Relaxed structures from a DFT study of Ge on C's site in Si2CN4 (Aea2)

They can include metastable forms and reference structures, such as a clean host or a free molecule. Learned potentials proposed many of the starting structures, and made any amorphous part.

A periodic cell (C11GeN48Si24, charge -2), relaxed in r2SCAN:
84
Lattice="10.9346 0 0 5.4673 -6.963 -7.2743 5.4673 6.963 -7.2743" pbc="T T T"
C 16.375 0.04 -14.338
Ge 10.692 0.127 -13.056
N 13.801 -1.168 -11.873
C 13.731 0.037 -11.879
N 13.678 1.242 -11.812
N 18.678 1.172 -11.754
C 18.987 -0.004 -11.702
N 19.198 -1.183 -11.563
Si 7.737 -4.047 -9.81
Si 13.187 -4.151 -9.715
Si 10.457 -2.811 -9.736
Si 15.941 -2.783 -9.7
Si 11.457 2.809 -9.74
Si 16.932 2.913 -9.696
Si 14.177 4.141 -9.68
Si 8.76 4.197 -9.75
N 10.88 -1.184 -9.458
C 10.906 0.02 -9.519
C 16.376 0.078 -9.454
N 10.924 1.228 -9.479
N 16.204 -1.116 -9.418
N 16.524 1.28 -9.428
N 11.68 -3.765 -8.956
N 17.178 -3.733 -8.989
N 14.418 -3.203 -8.969
N 8.953 -3.14 -8.965
N 12.99 3.076 -8.986
N 7.537 3.241 -8.978
N 10.278 3.846 -8.99
N 15.721 3.884 -8.935
N 5.737 -5.98 -7.283
Si 6.056 -4.37 -7.345
Si 11.475 -4.115 -7.284
Si 14.276 -2.926 -7.275
Si 8.749 -2.804 -7.298
Si 13.057 2.6 -7.315
Si 7.705 2.86 -7.307
Si 10.431 4.173 -7.305
N 12.998 0.898 -7.25
Si 15.742 4.029 -7.199
C 13.486 -0.195 -7.114
C 8.244 0.03 -7.095
N 8.148 1.233 -7.1
N 10.98 -5.719 -7.047
N 8.341 -1.172 -7.034
N 10.821 5.8 -7.022
N 13.944 -1.299 -6.932
N 7.569 -3.804 -6.555
N 15.78 -3.298 -6.565
N 6.205 3.166 -6.555
N 11.609 3.179 -6.562
N 13.007 -3.856 -6.531
N 10.29 -3.095 -6.535
N 14.371 3.23 -6.513
N 8.911 3.841 -6.55
N 15.418 5.41 -6.304
Si 14.411 4.34 -5.085
Si 7.723 -4.126 -4.881
Si 4.978 -2.877 -4.92
Si 10.404 -2.714 -4.854
Si 6.053 2.803 -4.872
Si 11.558 2.931 -4.854
Si 8.771 4.178 -4.862
Si 13.117 -4.155 -4.834
N 5.325 -1.231 -4.68
C 5.542 -0.043 -4.689
N 10.705 -1.071 -4.622
C 10.928 0.118 -4.607
N 5.77 1.141 -4.644
N 11.138 1.301 -4.542
N 13.067 3.309 -4.183
N 6.203 -3.789 -4.126
N 11.632 -3.65 -4.091
N 3.463 -3.221 -4.133
N 8.9 -3.118 -4.102
N 7.584 3.161 -4.122
N 4.845 3.738 -4.1
N 10.3 3.886 -4.123
N 2.921 -1.135 -2.271
C 2.8 0.072 -2.321
N 2.706 1.27 -2.342
C 8.135 -0.027 -2.178
N 8.033 1.173 -2.174
N 8.188 -1.233 -2.14

A periodic cell (C11GeN48Si24, charge -3, atomic moments summing to 0.6 μB), relaxed in r2SCAN:
84
Lattice="10.9346 0 0 5.4673 -6.963 -7.2743 5.4673 6.963 -7.2743" pbc="T T T"
C 16.357 0.053 -14.289
Ge 20.52 0.068 -14.163
C 19.222 0.077 -12.219
N 19.117 -1.139 -11.851
N 13.768 -1.201 -11.829
C 13.659 0.002 -11.839
N 13.567 1.205 -11.765
N 18.866 1.208 -11.748
Si 7.713 -4.052 -9.771
Si 10.433 -2.809 -9.714
Si 15.914 -2.823 -9.667
Si 11.441 2.832 -9.716
Si 16.955 2.842 -9.699
Si 8.738 4.197 -9.706
Si 13.182 -4.262 -9.633
Si 14.178 4.19 -9.612
C 10.865 0.03 -9.511
N 10.902 1.236 -9.544
N 10.822 -1.172 -9.412
N 16.219 -1.174 -9.386
C 16.425 0.012 -9.448
N 16.605 1.205 -9.433
N 12.965 3.089 -8.962
N 11.649 -3.765 -8.933
N 17.147 -3.776 -8.944
N 14.39 -3.194 -8.942
N 8.928 -3.147 -8.931
N 7.536 3.214 -8.943
N 10.256 3.844 -8.946
N 15.73 3.756 -8.923
Si 5.985 -4.332 -7.273
Si 11.472 -4.102 -7.26
Si 14.255 -2.868 -7.264
Si 8.722 -2.836 -7.258
N 12.872 0.907 -7.27
Si 13.026 2.611 -7.299
Si 7.711 2.813 -7.274
Si 10.402 4.184 -7.261
Si 15.762 3.899 -7.201
C 13.419 -0.158 -7.126
C 8.254 -0.007 -7.068
N 8.224 1.2 -7.103
N 5.6 -5.899 -7.028
N 11.014 -5.712 -6.975
N 8.289 -1.211 -6.979
N 10.731 5.821 -6.992
N 13.938 -1.232 -6.94
N 7.538 -3.842 -6.52
N 12.993 -3.783 -6.515
N 15.761 -3.197 -6.529
N 10.262 -3.114 -6.499
N 6.205 3.051 -6.514
N 11.602 3.216 -6.522
N 14.37 3.151 -6.482
N 8.89 3.814 -6.503
N 15.518 5.32 -6.376
Si 14.403 4.364 -5.123
Si 4.954 -2.827 -4.873
Si 13.148 -4.16 -4.828
Si 7.692 -4.137 -4.833
Si 10.39 -2.746 -4.813
Si 6.041 2.8 -4.808
Si 11.556 2.929 -4.819
Si 8.739 4.138 -4.807
N 5.339 -1.206 -4.598
N 10.735 -1.102 -4.589
C 5.499 -0.012 -4.579
C 10.947 0.091 -4.592
N 11.162 1.276 -4.553
N 5.648 1.179 -4.506
N 6.168 -3.772 -4.103
N 11.634 -3.697 -4.084
N 3.436 -3.148 -4.1
N 8.883 -3.132 -4.057
N 7.575 3.11 -4.06
N 13.055 3.315 -4.134
N 4.836 3.796 -4.094
N 10.277 3.845 -4.086
N 2.674 1.26 -2.281
N 2.886 -1.142 -2.172
C 2.773 0.064 -2.247
N 8.309 -1.211 -1.992
N 7.993 1.114 -2.032
C 8.417 -0.004 -1.569

A periodic cell (C11GeN48Si24, charge -2), relaxed in r2SCAN:
84
Lattice="10.9346 0 0 5.4673 -6.963 -7.2743 5.4673 6.963 -7.2743" pbc="T T T"
C 16.344 0.019 -14.318
Ge 10.278 0.311 -13.279
C 13.669 0.015 -11.875
N 13.741 -1.19 -11.848
N 13.601 1.218 -11.819
C 18.945 0.002 -11.636
N 18.476 1.135 -11.589
N 19.231 -1.165 -11.518
Si 7.736 -4.051 -9.798
Si 13.18 -4.172 -9.694
Si 10.457 -2.842 -9.715
Si 15.919 -2.77 -9.676
Si 11.446 2.793 -9.724
Si 16.901 2.923 -9.666
Si 14.153 4.127 -9.653
Si 8.743 4.176 -9.735
N 10.895 -1.215 -9.453
C 10.913 -0.01 -9.515
N 10.927 1.198 -9.512
N 16.174 -1.1 -9.402
C 16.322 0.1 -9.42
N 16.436 1.306 -9.368
N 17.174 -3.715 -8.987
N 12.974 3.053 -8.96
N 7.511 3.242 -8.953
N 10.257 3.81 -8.966
N 11.673 -3.797 -8.926
N 8.955 -3.16 -8.943
N 14.402 -3.22 -8.942
N 15.703 3.915 -8.908
N 5.893 -5.986 -7.291
Si 6.08 -4.347 -7.344
Si 11.456 -4.144 -7.252
Si 8.747 -2.802 -7.283
Si 13.054 2.6 -7.284
Si 7.689 2.852 -7.287
Si 10.413 4.152 -7.285
Si 14.246 -2.965 -7.244
N 13.043 0.898 -7.203
Si 15.754 4.046 -7.173
C 13.472 -0.22 -7.072
C 8.252 0.032 -7.094
N 8.167 1.236 -7.092
N 10.919 -5.737 -7.025
N 8.34 -1.169 -7.044
N 10.82 5.778 -7.008
N 13.863 -1.35 -6.894
N 12.997 -3.933 -6.497
N 7.565 -3.783 -6.528
N 15.763 -3.325 -6.549
N 10.283 -3.1 -6.513
N 6.184 3.135 -6.531
N 11.592 3.159 -6.543
N 14.354 3.291 -6.497
N 8.891 3.838 -6.529
N 15.47 5.414 -6.235
Si 14.413 4.355 -5.042
Si 7.705 -4.131 -4.861
Si 4.948 -2.905 -4.901
Si 13.075 -4.206 -4.787
Si 10.382 -2.704 -4.832
Si 6.048 2.77 -4.848
Si 11.543 2.935 -4.831
Si 8.748 4.169 -4.842
N 5.263 -1.25 -4.666
C 5.513 -0.07 -4.664
N 10.616 -1.047 -4.612
C 10.896 0.129 -4.575
N 5.773 1.108 -4.611
N 11.155 1.302 -4.49
N 13.049 3.332 -4.163
N 6.185 -3.797 -4.108
N 11.61 -3.618 -4.055
N 3.444 -3.279 -4.111
N 8.887 -3.138 -4.072
N 7.575 3.14 -4.097
N 4.837 3.705 -4.077
N 10.283 3.893 -4.101
N 2.695 1.258 -2.365
N 2.93 -1.146 -2.282
C 2.796 0.061 -2.331
C 8.116 -0.047 -2.159
N 8.058 1.156 -2.157
N 8.135 -1.254 -2.108

A periodic cell (C11GeN48Si24, charge -4), relaxed in r2SCAN:
84
Lattice="10.9346 0 0 5.4673 -6.963 -7.2743 5.4673 6.963 -7.2743" pbc="T T T"
C 16.354 0.059 -14.29
Ge 20.458 0.066 -14.141
C 19.311 0.076 -12.362
N 13.762 -1.209 -11.829
N 19.136 -1.117 -11.839
C 13.65 -0.005 -11.839
N 13.557 1.198 -11.764
N 18.892 1.179 -11.782
Si 7.706 -4.049 -9.77
Si 10.434 -2.809 -9.716
Si 15.911 -2.826 -9.665
Si 11.442 2.838 -9.716
Si 16.961 2.832 -9.71
Si 8.735 4.192 -9.71
Si 13.192 -4.303 -9.618
Si 14.177 4.221 -9.607
C 10.86 0.033 -9.51
N 10.901 1.24 -9.544
N 10.823 -1.169 -9.402
N 16.22 -1.177 -9.387
C 16.435 0.006 -9.449
N 16.614 1.199 -9.422
N 14.382 -3.179 -8.951
N 12.966 3.095 -8.967
N 11.65 -3.768 -8.939
N 17.146 -3.771 -8.94
N 8.931 -3.157 -8.929
N 7.537 3.212 -8.941
N 15.733 3.741 -8.934
N 10.253 3.844 -8.942
Si 5.965 -4.337 -7.263
Si 11.481 -4.096 -7.266
Si 14.252 -2.857 -7.272
Si 8.721 -2.848 -7.258
N 12.854 0.919 -7.277
Si 13.027 2.625 -7.301
Si 7.709 2.811 -7.274
Si 10.398 4.188 -7.258
Si 15.757 3.897 -7.214
C 13.405 -0.146 -7.136
C 8.257 -0.012 -7.073
N 8.228 1.196 -7.106
N 5.552 -5.876 -6.993
N 11.013 -5.707 -6.977
N 8.293 -1.215 -6.985
N 10.714 5.828 -6.993
N 13.929 -1.216 -6.95
N 7.535 -3.846 -6.518
N 12.991 -3.761 -6.52
N 15.764 -3.158 -6.535
N 10.26 -3.12 -6.499
N 6.205 3.045 -6.515
N 14.376 3.142 -6.476
N 11.602 3.228 -6.521
N 8.888 3.811 -6.499
N 15.532 5.32 -6.406
Si 14.418 4.409 -5.132
Si 4.945 -2.822 -4.872
Si 13.165 -4.205 -4.838
Si 7.689 -4.136 -4.831
Si 10.395 -2.76 -4.811
Si 6.041 2.804 -4.807
Si 11.562 2.93 -4.819
Si 8.736 4.125 -4.799
N 5.326 -1.201 -4.58
N 10.74 -1.109 -4.602
C 5.489 -0.007 -4.568
C 10.941 0.086 -4.605
N 11.148 1.273 -4.573
N 5.634 1.185 -4.503
N 6.166 -3.763 -4.102
N 11.644 -3.707 -4.092
N 3.431 -3.147 -4.1
N 8.885 -3.137 -4.059
N 7.579 3.091 -4.057
N 13.056 3.298 -4.133
N 4.844 3.803 -4.095
N 10.278 3.843 -4.086
N 2.666 1.257 -2.271
N 2.879 -1.147 -2.163
C 2.765 0.06 -2.237
N 8.307 -1.195 -1.989
N 8.01 1.102 -1.967
C 8.479 -0.011 -1.453

A periodic cell (C23GeN96Si48), relaxed in r2SCAN:
168
Lattice="0 -13.9259 0 0 0 -14.5487 10.9346 -6.963 -7.2743" pbc="T T T"
N 10.583 -19.318 -21.435
N 10.235 -16.789 -21.068
Si 7.656 -18.091 -19.387
Si 10.362 -16.68 -19.358
Si 8.776 -9.796 -19.418
N 8.439 -8.156 -19.199
C 8.21 -6.973 -19.168
N 7.983 -5.793 -19.084
N 10.69 -15.105 -18.872
N 7.531 -10.73 -18.658
N 10.278 -10.171 -18.664
N 8.861 -17.118 -18.639
Si 8.704 -16.756 -16.964
Si 7.685 -11.111 -16.984
Si 4.937 -9.799 -16.974
Si 10.423 -9.792 -16.989
Si 5.986 -4.159 -16.971
N 8.302 -15.139 -16.686
C 8.178 -13.94 -16.737
N 8.046 -12.741 -16.727
N 5.269 -8.168 -16.694
N 10.778 -8.159 -16.742
C 5.439 -6.974 -16.733
N 5.603 -5.782 -16.71
N 7.499 -17.739 -16.219
N 10.225 -17.111 -16.223
N 6.171 -10.75 -16.228
N 3.433 -10.202 -16.226
N 8.908 -10.151 -16.232
N 4.782 -3.177 -16.217
Si 10.389 -16.744 -14.551
Si 6.011 -11.111 -14.551
Si 3.261 -9.806 -14.559
Si 8.746 -9.786 -14.557
Si 2.257 -4.204 -14.55
Si 7.658 -18.082 -14.543
Si 4.93 -16.747 -14.54
Si 0.441 -10.911 -14.537
C 2.86 -6.979 -14.384
N 2.861 -5.774 -14.402
N 5.311 -15.124 -14.274
N 10.766 -15.119 -14.291
C 5.481 -13.932 -14.311
N 5.65 -12.739 -14.289
N 2.881 -8.182 -14.316
N 8.379 -8.161 -14.295
C 8.208 -6.968 -14.309
N 8.04 -5.775 -14.26
N 0.351 -1.586 -14.158
N 6.144 -17.722 -13.796
N 8.873 -17.102 -13.804
N 2.003 -10.721 -13.813
N 7.521 -10.741 -13.795
N 4.771 -10.166 -13.803
N 10.257 -10.143 -13.799
N 0.7 -4.114 -13.792
N 3.407 -3.159 -13.788
Si 8.711 -16.737 -12.133
Si 2.16 -11.097 -12.143
Si 7.678 -11.091 -12.116
Si 4.919 -9.789 -12.131
Si 10.42 -9.783 -12.126
Si 0.572 -4.218 -12.081
Si 5.992 -4.15 -12.12
Si 3.276 -2.801 -12.113
N 8.332 -15.11 -11.88
C 2.724 -13.918 -11.889
C 8.197 -13.912 -11.887
N 2.503 -12.733 -11.913
N 5.289 -8.162 -11.869
N 10.813 -8.162 -11.852
C 5.45 -6.966 -11.89
N 2.944 -15.1 -11.813
N 8.065 -12.713 -11.834
N 5.614 -5.773 -11.85
C 0.001 -6.967 -11.643
N 0.247 -5.791 -11.587
N 7.509 -17.715 -11.373
N 10.228 -17.096 -11.385
N 0.656 -10.724 -11.39
N 6.153 -10.737 -11.378
N 3.403 -10.157 -11.384
N 8.895 -10.109 -11.369
N 2.073 -3.776 -11.364
N 4.791 -3.169 -11.37
Si 7.653 -18.084 -9.7
Si 4.947 -16.728 -9.697
Si 10.351 -16.719 -9.715
Si 0.511 -11.1 -9.714
Si 5.996 -11.087 -9.7
Si 3.247 -9.778 -9.71
Si 8.781 -9.792 -9.68
Si 2.23 -4.134 -9.688
N 10.576 -15.078 -9.454
C 5.497 -13.913 -9.459
N 0.155 -12.732 -9.463
N 2.886 -8.148 -9.452
C 2.757 -6.949 -9.46
N 7.969 -5.812 -9.492
C -0.001 -0.001 -9.495
N 5.33 -15.106 -9.437
N 5.669 -12.72 -9.421
C 8.27 -6.974 -9.448
N 2.636 -5.75 -9.405
N 8.615 -8.131 -9.323
N 2.025 -10.738 -8.957
N 7.499 -10.68 -8.952
N 4.761 -10.138 -8.954
N 6.151 -17.711 -8.943
N 8.873 -17.143 -8.935
N 10.254 -10.281 -8.943
N 0.708 -3.78 -8.948
N 3.434 -3.148 -8.944
Si 8.677 -16.693 -7.275
Si 2.188 -11.101 -7.282
Si 7.669 -11.086 -7.287
Si 10.493 -9.993 -7.261
Si 4.923 -9.778 -7.277
Ge 10.928 -6.973 -7.325
Si 0.545 -4.145 -7.276
Si 6.001 -4.142 -7.266
Si 3.275 -2.805 -7.269
N 8.081 -15.121 -7.126
C 8.073 -13.916 -7.115
N 8.044 -12.713 -7.054
N 2.894 -15.112 -6.984
C 2.727 -13.919 -7.034
N 2.557 -12.726 -7.02
N 5.288 -8.151 -7.017
C 0 -6.963 -7.046
C 5.451 -6.956 -7.039
N 0.17 -5.77 -7.014
N 5.615 -5.764 -7.002
N 7.525 -17.735 -6.514
N 0.675 -10.747 -6.526
N 6.162 -10.723 -6.527
N 8.93 -10.178 -6.538
N 3.412 -10.145 -6.521
N 2.06 -3.784 -6.53
N 4.79 -3.164 -6.521
Si 0.515 -11.106 -4.852
Si 6.014 -11.098 -4.854
Si 2.223 -4.151 -4.86
Si 4.94 -16.738 -4.844
Si 3.256 -9.795 -4.842
N 5.317 -15.114 -4.573
C 5.483 -13.921 -4.614
N 0.126 -12.728 -4.574
N 5.647 -12.726 -4.593
N 2.87 -8.173 -4.561
C 2.738 -6.975 -4.615
N 2.605 -5.777 -4.609
C 0.002 -0.001 -4.611
N 6.142 -17.719 -4.096
N 2.038 -10.776 -4.095
N 4.78 -10.15 -4.104
N 0.705 -3.796 -4.111
N 3.423 -3.173 -4.098
Si 2.156 -11.098 -2.407
Si 0.583 -4.179 -2.443
Si 3.278 -2.808 -2.424
N 2.953 -15.084 -2.212
C 2.669 -13.917 -2.174
C 0.001 -6.969 -2.213
N 0.363 -5.822 -2.191
N 2.342 -12.755 -2.056
N 0.679 -10.622 -1.669
N 2.059 -3.754 -1.661

A periodic cell (C23GeN96Si48, charge -2), relaxed in r2SCAN:
168
Lattice="0 -13.9259 0 0 0 -14.5487 10.9346 -6.963 -7.2743" pbc="T T T"
N 10.245 -16.83 -21.106
Ge 10.081 -6.898 -20.955
C 8.551 -6.99 -19.524
Si 7.715 -18.232 -19.407
Si 10.354 -16.679 -19.403
Si 8.748 -9.768 -19.436
N 8.33 -8.196 -19.094
N 8.021 -5.892 -19.09
N 10.609 -15.068 -18.946
N 8.87 -17.147 -18.662
N 7.532 -10.793 -18.671
N 10.257 -10.223 -18.663
Si 8.717 -16.77 -17
Si 7.691 -11.118 -17.001
Si 4.961 -9.781 -16.997
Si 10.415 -9.791 -17.02
Si 6.006 -4.169 -16.996
N 10.807 -8.16 -16.762
N 8.328 -15.145 -16.704
C 8.193 -13.947 -16.736
N 8.054 -12.748 -16.697
N 5.341 -8.163 -16.728
C 5.481 -6.967 -16.739
N 5.591 -5.77 -16.661
N 7.511 -17.73 -16.228
N 10.235 -17.117 -16.234
N 6.176 -10.752 -16.24
N 8.916 -10.161 -16.235
N 3.446 -10.117 -16.244
N 4.804 -3.163 -16.244
Si 7.663 -18.077 -14.559
Si 4.948 -16.723 -14.569
Si 10.395 -16.75 -14.566
Si 6.018 -11.092 -14.564
Si 8.758 -9.787 -14.569
Si 3.298 -9.719 -14.575
Si 2.24 -4.108 -14.561
Si 0.492 -11.005 -14.507
N 3.039 -8.071 -14.35
C 2.923 -6.874 -14.384
N 2.847 -5.674 -14.362
N 5.381 -15.109 -14.311
N 10.776 -15.12 -14.307
C 5.509 -13.912 -14.328
N 5.652 -12.716 -14.282
N 8.392 -8.158 -14.302
C 8.216 -6.966 -14.323
N 8.043 -5.773 -14.271
N 0.004 -1.381 -14.157
N 0.149 -12.502 -14.05
N 6.149 -17.712 -13.81
N 8.884 -17.107 -13.809
N 7.534 -10.74 -13.809
N 2.046 -10.573 -13.81
N 4.804 -10.125 -13.816
N 10.269 -10.143 -13.805
N 0.702 -3.978 -13.828
N 3.423 -3.082 -13.812
Si 2.177 -11.038 -12.177
Si 8.729 -16.751 -12.134
Si 7.676 -11.101 -12.133
Si 4.938 -9.774 -12.138
Si 10.419 -9.789 -12.124
Si 0.579 -4.174 -12.134
Si 5.993 -4.134 -12.135
Si 3.283 -2.734 -12.134
N 8.341 -15.124 -11.887
C 8.19 -13.929 -11.907
C 2.768 -13.848 -11.908
N 2.588 -12.658 -11.912
N 8.037 -12.733 -11.871
N 5.333 -8.151 -11.865
N 10.782 -8.157 -11.87
C 5.471 -6.954 -11.894
N 5.613 -5.757 -11.861
N 2.989 -15.032 -11.813
C 0.022 -6.953 -11.74
N 0.378 -5.803 -11.718
N 7.514 -17.721 -11.389
N 10.243 -17.101 -11.386
N 0.689 -10.651 -11.391
N 6.156 -10.744 -11.392
N 8.903 -10.153 -11.38
N 3.425 -10.11 -11.387
N 2.075 -3.708 -11.384
N 4.795 -3.15 -11.384
Si 7.676 -18.1 -9.713
Si 4.962 -16.743 -9.704
Si 10.386 -16.735 -9.702
Si 0.525 -11.087 -9.742
Si 5.988 -11.103 -9.717
Si 3.26 -9.762 -9.716
Si 8.753 -9.827 -9.687
Si 2.227 -4.108 -9.721
N 10.636 -15.079 -9.491
C 0.015 -13.925 -9.537
C 5.468 -13.925 -9.481
N 0.178 -12.729 -9.517
N 5.577 -12.725 -9.476
C 8.2 -7.004 -9.495
C 2.76 -6.931 -9.481
N 8.024 -5.811 -9.496
N 2.627 -5.733 -9.459
N 5.354 -15.123 -9.428
N 8.363 -8.197 -9.442
N 2.899 -8.13 -9.441
N 6.161 -17.738 -8.966
N 8.885 -17.142 -8.959
N 7.499 -10.773 -8.967
N 2.036 -10.728 -8.966
N 4.771 -10.137 -8.962
N 0.714 -3.766 -8.959
N 3.444 -3.152 -8.955
N 10.239 -10.226 -8.948
Si 8.694 -16.753 -7.281
Si 7.655 -11.153 -7.288
Si 2.195 -11.097 -7.293
Si 4.937 -9.796 -7.28
Si 6.018 -4.172 -7.282
Si 0.557 -4.136 -7.291
Si 3.298 -2.812 -7.277
Si 10.429 -9.843 -7.237
N 8.042 -15.203 -7.11
C 8.009 -13.999 -7.117
C 2.744 -13.919 -7.053
N 7.935 -12.801 -7.076
C 0.014 -6.963 -7.064
C 5.444 -6.978 -7.054
N 2.919 -15.111 -7.007
N 2.567 -12.727 -7.039
N 5.32 -8.177 -7.016
N 0.189 -5.77 -7.035
N 5.545 -5.778 -7.05
N 7.542 -17.81 -6.545
N 6.136 -10.78 -6.543
N 0.683 -10.746 -6.532
N 8.89 -10.278 -6.536
N 3.412 -10.136 -6.536
N 2.071 -3.779 -6.535
N 4.813 -3.176 -6.538
Si 4.987 -16.772 -4.857
Si 0.535 -11.1 -4.85
Si 6.017 -11.123 -4.859
Si 3.273 -9.789 -4.853
Si 2.23 -4.136 -4.857
N 5.362 -15.144 -4.583
C 0.008 -13.926 -4.622
C 5.484 -13.945 -4.618
N 0.166 -12.731 -4.6
N 5.598 -12.745 -4.593
N 2.908 -8.157 -4.593
C 2.759 -6.961 -4.631
N 2.605 -5.766 -4.614
N 6.176 -17.767 -4.122
N 2.046 -10.741 -4.101
N 4.791 -10.151 -4.119
N 0.713 -3.783 -4.108
N 3.451 -3.17 -4.119
Si 2.191 -11.073 -2.405
Si 0.568 -4.136 -2.421
Si 3.292 -2.782 -2.445
N 2.964 -15.072 -2.228
C 2.748 -13.887 -2.203
N 2.566 -12.697 -2.153
C 0.016 -6.954 -2.221
N 0.331 -5.793 -2.181
N 0.7 -10.656 -1.669
N 2.071 -3.726 -1.686

A periodic cell (C23GeN96Si48, charge -4), relaxed in r2SCAN:
168
Lattice="0 -13.9259 0 0 0 -14.5487 10.9346 -6.963 -7.2743" pbc="T T T"
N 10.282 -17.08 -21.095
N 10.063 -8.632 -20.97
Si 8.943 -9.513 -19.719
C 8.364 -6.903 -19.638
Si 7.704 -18.148 -19.393
Si 10.396 -16.754 -19.429
N 10.816 -15.143 -19.104
N 8.183 -8.1 -19.117
N 7.969 -5.795 -19.041
N 6.176 -17.636 -18.653
N 8.885 -17.067 -18.657
N 7.554 -10.655 -18.699
N 10.282 -10.156 -18.669
Si 7.689 -11.009 -17.072
Si 8.73 -16.687 -17
Si 10.396 -9.762 -17.032
Si 4.93 -9.736 -16.979
Si 6.027 -4.114 -16.998
C 8.2 -13.858 -16.763
C 10.915 -20.864 -16.733
N 8.365 -15.059 -16.708
N 8.031 -12.667 -16.742
N 5.206 -8.096 -16.664
N 10.8 -8.138 -16.715
C 5.435 -6.913 -16.721
N 5.611 -5.721 -16.683
N 7.519 -17.646 -16.214
N 10.24 -17.053 -16.219
N 6.177 -10.677 -16.243
N 3.417 -10.154 -16.241
N 8.914 -10.122 -16.221
N 4.803 -3.152 -16.221
Si 7.681 -18.037 -14.553
Si 6.021 -11.08 -14.584
Si 3.213 -9.854 -14.558
Si 8.747 -9.764 -14.56
Si 2.241 -4.203 -14.559
Si 4.95 -16.744 -14.542
Si 10.387 -16.71 -14.542
Si 0.445 -11.33 -14.533
N 5.684 -12.729 -14.355
N 2.749 -5.815 -14.36
N 5.303 -15.109 -14.262
N 10.761 -15.079 -14.268
C 5.491 -13.918 -14.338
N 2.823 -8.226 -14.263
N 8.381 -8.132 -14.278
C 2.78 -7.021 -14.34
C 8.22 -6.938 -14.331
N 8.062 -5.743 -14.318
N 0.045 -12.861 -14.235
N 6.177 -17.695 -13.782
N 8.886 -17.076 -13.775
N 2.028 -10.847 -13.826
N 7.523 -10.72 -13.8
N 4.762 -10.167 -13.829
N 10.253 -10.119 -13.782
N 0.729 -3.953 -13.817
N 3.444 -3.208 -13.798
Si 2.159 -11.162 -12.153
Si 4.898 -9.798 -12.158
Si 8.714 -16.768 -12.076
Si 7.677 -11.073 -12.112
Si 10.39 -9.776 -12.089
Si 0.549 -4.172 -12.117
Si 6.029 -4.162 -12.103
Si 3.287 -2.838 -12.123
N 2.922 -15.141 -11.86
C 2.724 -13.951 -11.864
C 8.17 -13.929 -11.886
N 8.022 -12.73 -11.892
N 5.234 -8.161 -11.913
N 10.799 -8.15 -11.854
C 5.422 -6.972 -11.929
N 5.571 -5.777 -11.915
N 8.312 -15.129 -11.833
N 2.563 -12.761 -11.775
C 0.051 -6.987 -11.826
N 0.246 -5.8 -11.737
N 10.25 -17.092 -11.37
N 0.676 -10.749 -11.369
N 6.141 -10.722 -11.409
N 3.391 -10.173 -11.403
N 2.089 -3.815 -11.372
N 4.813 -3.174 -11.373
N 7.542 -17.792 -11.342
N 8.888 -10.13 -11.339
Si 10.411 -16.796 -9.669
Si 4.983 -16.749 -9.695
Si 0.502 -11.09 -9.701
Si 5.966 -11.097 -9.74
Si 3.24 -9.779 -9.737
Si 2.217 -4.124 -9.691
Si 7.715 -18.253 -9.625
N 5.433 -12.709 -9.622
Si 8.702 -9.724 -9.61
C 5.399 -13.911 -9.54
N 2.839 -8.147 -9.512
C 2.718 -6.947 -9.476
N 10.816 -15.163 -9.441
N 5.343 -15.112 -9.417
N 0.122 -12.703 -9.377
N 2.592 -5.75 -9.377
N 8.323 -8.171 -9.29
N 8.012 -5.877 -9.259
N 8.884 -17.107 -8.962
N 7.48 -10.843 -8.986
N 2.025 -10.727 -8.956
N 10.258 -10.231 -8.954
N 4.753 -10.116 -8.979
N 0.701 -3.744 -8.953
N 3.448 -3.161 -8.954
N 6.17 -17.727 -8.947
C 8.479 -6.992 -8.736
Si 8.766 -16.778 -7.277
N 7.354 -13.013 -7.284
Si 7.541 -11.312 -7.314
Si 2.188 -11.071 -7.281
Si 4.918 -9.742 -7.3
Si 0.544 -4.093 -7.28
Si 6.021 -4.124 -7.268
Si 3.296 -2.787 -7.283
Si 10.281 -10.055 -7.235
C 7.91 -14.075 -7.144
C 2.726 -13.892 -7.055
N 5.208 -8.101 -7.06
N 2.891 -15.085 -7.046
N 8.435 -15.144 -6.963
N 2.554 -12.7 -7.006
C 0.005 -6.923 -7.036
C 5.404 -6.912 -7.041
N 0.187 -5.732 -7.015
N 5.537 -5.717 -6.964
Ge 9.493 -6.926 -6.867
N 7.523 -17.704 -6.526
N 8.89 -10.788 -6.495
N 0.674 -10.716 -6.529
N 6.11 -10.698 -6.546
N 3.394 -10.096 -6.543
N 2.063 -3.74 -6.529
N 4.803 -3.117 -6.526
Si 0.526 -11.088 -4.851
Si 3.26 -9.757 -4.859
Si 2.228 -4.101 -4.852
Si 4.969 -16.672 -4.849
Si 6.063 -10.993 -4.846
N 5.267 -15.028 -4.597
C 0.001 -13.917 -4.618
C 5.446 -13.828 -4.622
N 0.164 -12.722 -4.628
N 5.603 -12.636 -4.589
N 2.835 -8.132 -4.611
C 2.729 -6.932 -4.64
N 2.611 -5.731 -4.616
N 2.044 -10.732 -4.115
N 4.772 -10.073 -4.11
N 0.705 -3.78 -4.106
N 3.441 -3.134 -4.102
Si 2.191 -11.117 -2.434
Si 0.555 -4.17 -2.429
Si 3.278 -2.816 -2.413
N 2.644 -12.74 -2.265
C 2.741 -13.936 -2.206
C 0.064 -7.012 -2.215
N 0.265 -5.823 -2.22
N 2.866 -15.134 -2.112
N 0.694 -10.801 -1.68
N 2.083 -3.823 -1.688
